Computed properties of Y2Au2Ga (Cmmm)

Y2Au2Ga was built from Y2Cu2Ga (Cmmm) by replacing Cu by Au.

Method
r2SCAN: meta-GGA DFT (our DFT code), gave the structure
HSE06: hybrid DFT (our DFT code), relaxed for itself
PBEsol: plane-wave DFT (our DFT code), relaxed for itself
MACE-MPA-0: machine-learned potential, relaxed for itself

Computing times, on virtual CPUs of a shared AMD EPYC server
Method | k-points | One run
r2SCAN (our DFT code) | 10×10×11 | 75 s on 1 CPU
PBEsol (our DFT code) | 10×10×11 | 53 s on 1 CPU
r2SCAN+rVV10 (our DFT code) | 10×10×11 | 50 s on 1 CPU
TM (VASP) | 10×10×11 | not given
HSE06 (our DFT code) | 8×8×9 | 48 s on 8 CPUs
HSEsol (our DFT code) | 8×8×9 | 42 s on 8 CPUs
MACE-MPA-0 | n/a | under 1 s on 1 CPU
One run is the wall time to compute the 5-atom cell from scratch, at fixed geometry with those k-points, plus any analysis of its bands, orbitals and charges, which differs between methods.

HSE06 tends to make a metal's bands too wide and its moments too large, so a GGA is often nearer to measurement. The density of states is a broadened average over interpolated bands, and can be 20% or more from the value at the Fermi level itself.

Properties
Property | r2SCAN | HSE06 | PBEsol | MACE-MPA-0
Formation energy (eV/atom) | −0.832 | −0.801 | −0.778 | −0.753
Volume per atom (Å³) | 22.20 | 22.32 | 21.57 | 22.75
Bulk modulus (GPa) | n/a | 79 | 84 | 72
Density of states at E_F (states/eV per atom) | 0.52 | 0.45 | 0.61 | n/a
Shear modulus (GPa) | n/a | n/a | 31 | 25
Debye temperature from elasticity (K) | n/a | n/a | 212 | 193
Highest phonon at Γ (cm⁻¹) | 174 | 172 | 181 | 161

It has no band gap in r2SCAN. It has none in HSE06 or HSEsol either.

Stability
At 0 K, r2SCAN finds no imaginary vibration at the zone centre, though MACE-MPA-0 finds it unstable, with imaginary vibration in a supercell of 80 atoms (down to 53i cm⁻¹).

Structure
data_Y2Au2Ga
_symmetry_space_group_name_H-M 'Cmmm'
_symmetry_Int_Tables_number 65
_cell_length_a 4.46
_cell_length_b 14.079
_cell_length_c 3.535
_cell_angle_alpha 90
_cell_angle_beta 90
_cell_angle_gamma 90
loop_
_atom_site_label
_atom_site_fract_x
_atom_site_fract_y
_atom_site_fract_z
Au1 0 0.3095 0.5
Ga1 0 0.5 0.5
Y1 0 0.1228 0